Orthorhombic Mn5Sn2Si from first principles

This crystal was built from Fe5Al2Si (I4/mmm) by replacing Al by Sn, then replacing Fe by Mn.

The DFT code relaxed the cell in PBEsol, with the DFT code's soft PAW datasets, plane waves to 420 eV, Gaussian smearing of 0.1 eV. That geometry also served for the hybrid HSE06. A copy was also relaxed with the machine-learned potential PET-OMat-S.

Computing times, on virtual CPUs of a shared Intel Xeon server
Method | k-points | One run
PBEsol | 6×5×6 | 3.4 min on 2 CPUs
HSE06 | 6×5×6 | 3.5 min on 16 CPUs
PET-OMat-S | n/a | under 1 s on 1 CPU
PBEsol+DMFT (w2dynamics) | 8×8×8 | not given
One run is the wall time to compute the 16-atom cell from scratch, at fixed geometry with those k-points, plus any analysis of its bands, orbitals and charges, which differs between methods. DMFT's k-points and times are for primitive cells, which can have fewer atoms, and one run covers its bands and all the iterations of its loop.

To within 0.02 Å, the relaxed crystal has the higher symmetry I4/mmm. In a test of crystals so near a higher symmetry, about one in twenty had stopped over 1 meV per atom short of its minimum. The formation energy's elemental references include antiferromagnetic fcc Mn. HSE06 tends to make a metal's bands too wide and its moments too large, so a GGA is often nearer to measurement. Bulk Mn5Sn2Si was computed with one antiparallel order, which can lower its symmetry. At its relaxed geometry under PBEsol, the parallel order ends about 20 meV per magnetic atom higher, and no other order was tried.

The crystal is orthorhombic, Cmmm (No. 65), with a = 5.930 Å, b = 11.779 Å, c = 5.930 Å. Its sites are Sn 4i (0, 0.2459, 0), 4j (0, 0.2541, 1/2); Si 2b (0, 1/2, 0), 2d (0, 0, 1/2); Mn 2a (0, 0, 0), 16r (0.250, 0.1083, 0.249), 2c (0, 1/2, 1/2).

At 0 K, PBEsol finds it unstable, with imaginary vibration at the zone centre (down to 131i cm⁻¹). In PBEsol it is unstable against its elements.

Formation energy (eV/atom): PBEsol gives 0.067, PET-OMat-S gives 0.098
Spin moment per atom (μB): PBEsol gives 0.37, HSE06 gives 1.63
Volume per atom (Å³): PBEsol gives 12.94, PET-OMat-S gives 13.33
Bulk modulus (GPa): PBEsol gives 189, PET-OMat-S gives 153

It has no band gap in PBEsol, and the states at the Fermi level are mainly Mn d. It has none in HSE06 either. r2SCAN in a DFT program has no result, as its relaxation didn't settle in 14 steps. Dynamical mean-field theory (PBEsol+DMFT in w2dynamics; U = 6 eV and J = 0.76 eV on Mn d) describes the paramagnet at 600 K. Such results depend on U and J. The paramagnet is a metal whose carriers scatter off the localised d electrons of Mn, so no mass enhancement is given. It has unscreened d moments of up to 2.6 μB.